Relaxed structures: ScFeRh

Biaxial strain was applied to ScFeRh in the (001) plane. Positive strain is tensile. Indices refer to the conventional cell of the ordered crystal (Imma). The atoms and the rest of the lattice relaxed, so that the only stress is the imposed one.

ScFeRh (Imma), -3% biaxial strain in the (001) plane, spin-polarized, relaxed in PBE (VASP):
{"group": "Imma", "cell": {"a": 4.678, "b": 5.224, "c": 7.376}, "sites": [["Fe", "4c", 0.25, 0.25, 0.25], ["Rh", "4a", 0, 0, 0], ["Sc", "4e", 0, 0.25, 0.6196]]}

ScFeRh (Imma), -1.5% biaxial strain in the (001) plane, spin-polarized, relaxed in PBE (VASP):
{"group": "Imma", "cell": {"a": 4.75, "b": 5.305, "c": 7.26}, "sites": [["Fe", "4c", 0.25, 0.25, 0.25], ["Rh", "4a", 0, 0, 0], ["Sc", "4e", 0, 0.25, 0.6194]]}

ScFeRh (Imma), +1.5% biaxial strain in the (001) plane, spin-polarized, relaxed in PBE (VASP):
{"group": "Imma", "cell": {"a": 4.895, "b": 5.467, "c": 7.034}, "sites": [["Fe", "4c", 0.25, 0.25, 0.25], ["Rh", "4b", 0, 0, 0.5], ["Sc", "4e", 0, 0.25, 0.8803]]}

ScFeRh (Imma), +3% biaxial strain in the (001) plane, spin-polarized, relaxed in PBE (VASP):
{"group": "Imma", "cell": {"a": 4.967, "b": 5.548, "c": 6.924}, "sites": [["Fe", "4c", 0.25, 0.25, 0.25], ["Rh", "4b", 0, 0, 0.5], ["Sc", "4e", 0, 0.25, 0.8798]]}

ScFeRh (Imma), +3% biaxial strain in the (001) plane, other dimensions held, spin-polarized, relaxed in PBE (VASP):
{"group": "Imma", "cell": {"a": 4.967, "b": 5.548, "c": 7.146}, "sites": [["Fe", "4c", 0.25, 0.25, 0.25], ["Rh", "4b", 0, 0, 0.5], ["Sc", "4e", 0, 0.25, 0.8802]]}
